Relaxed structures: CuNiTe2

The outermost plane of Te on both faces of a (10-10) film of CuNiTe2 was replaced by S or Se. The film has 8 atoms in its cell. They relaxed, at the in-plane lattice that an earlier step gave it.

A (10-10) film of CuNiTe2, about 7 Å thick, relaxed in PBE (VASP):
8
Lattice="4.1364 0 0 0 5.3242 0 0 0 18.9742" pbc="T T F"
Te 0 1.541 6.559
Cu 2.068 0.093 7.739
Ni 2.068 2.628 7.873
Te 0 3.921 8.758
Te 2.068 1.403 10.216
Ni 0 2.696 11.101
Cu 0 5.231 11.235
Te 2.068 3.783 12.415

A (10-10) film of CuNiTe2, about 7 Å thick, relaxed in PBEsol (CP2K):
8
Lattice="4.1364 0 0 0 5.3242 0 0 0 18.9742" pbc="T T F"
Te 0 1.516 6.586
Cu 2.068 0.101 7.768
Ni 2.068 2.625 7.882
Te 0 3.932 8.767
Te 2.068 1.392 10.207
Ni 0 2.699 11.092
Cu 0 5.223 11.206
Te 2.068 3.808 12.388

A (10-10) film of CuNiTe2, about 7 Å thick, with S for the outermost Te, relaxed in PBE (VASP):
8
Lattice="4.1364 0 0 0 5.3242 0 0 0 18.8434" pbc="T T F"
S 0 1.438 6.989
Cu 2.068 0.095 7.682
Ni 2.068 2.56 7.859
Te 0 3.904 8.618
Te 2.068 1.421 10.225
Ni 0 2.764 10.984
Cu 0 5.229 11.162
S 2.068 3.886 11.855

A (10-10) film of CuNiTe2, about 7 Å thick, with S for the outermost Te, relaxed in PBEsol (CP2K):
8
Lattice="4.1364 0 0 0 5.3242 0 0 0 18.8434" pbc="T T F"
S 0 1.426 7.03
Cu 2.068 0.105 7.706
Ni 2.068 2.528 7.867
Te 0 3.921 8.623
Te 2.068 1.403 10.221
Ni 0 2.796 10.976
Cu 0 5.219 11.138
S 2.068 3.898 11.814

A (10-10) film of CuNiTe2, about 7 Å thick, with Se for the outermost Te, relaxed in PBE (VASP):
8
Lattice="4.1364 0 0 0 5.3242 0 0 0 18.8434" pbc="T T F"
Se 0 1.454 6.774
Cu 2.068 0.087 7.685
Ni 2.068 2.591 7.843
Te 0 3.913 8.654
Te 2.068 1.411 10.189
Ni 0 2.733 11
Cu 0 5.237 11.159
Se 2.068 3.87 12.07

A (10-10) film of CuNiTe2, about 7 Å thick, with Se for the outermost Te, relaxed in PBEsol (CP2K):
8
Lattice="4.1364 0 0 0 5.3242 0 0 0 18.8434" pbc="T T F"
Se 0 1.446 6.814
Cu 2.068 0.102 7.714
Ni 2.068 2.578 7.845
Te 0 3.926 8.658
Te 2.068 1.398 10.185
Ni 0 2.746 10.999
Cu 0 5.222 11.129
Se 2.068 3.878 12.03
